Monoclinic NbWS4 from first principles

The starting structure is that of WS2 (R3m), with half of the W replaced by Nb in one ordered arrangement.

Method
Structure relaxed by PBE+D3(BJ) in the program VASP.

Computing times, on virtual CPUs of a shared server
Method | k-points | One run
PBE+D3(BJ) (VASP) | 12×7×12 | 3.8 min on 2 CPUs
One run is the wall time to compute the 6-atom cell from scratch, at fixed geometry with those k-points, plus any analysis of its bands, orbitals and charges, which differs between methods.

The density of states is a broadened average over interpolated bands, and can be 20% or more from the value at the Fermi level itself. The formation energy's elemental references include the S8 molecule. The k-mesh alone can make changes of about 3% in the density of states, so its trend here is hardly resolved.

Structure
The crystal is monoclinic (Cm). Its primitive cell in extended XYZ format, in Å:
6
Lattice="0 3.2301 0 -0.7927 0 5.5529 5.9578 -1.615 -0.1063" pbc="T T T"
S 4.151 1.615 1.551
S 1.246 0 2.093
S 3.727 0 4.271
S 0.89 1.615 4.823
Nb 5.158 1.615 5.421
W 5.549 0 2.691

Properties
Property | PBE+D3(BJ)
Formation energy (eV/atom) | −1.055
Volume per atom (Å³) | 17.76
Density of states at E_F (states/eV per atom) | 0.45

It has no band gap in PBE+D3(BJ), and the states at the Fermi level are mainly Nb d, W d and S p.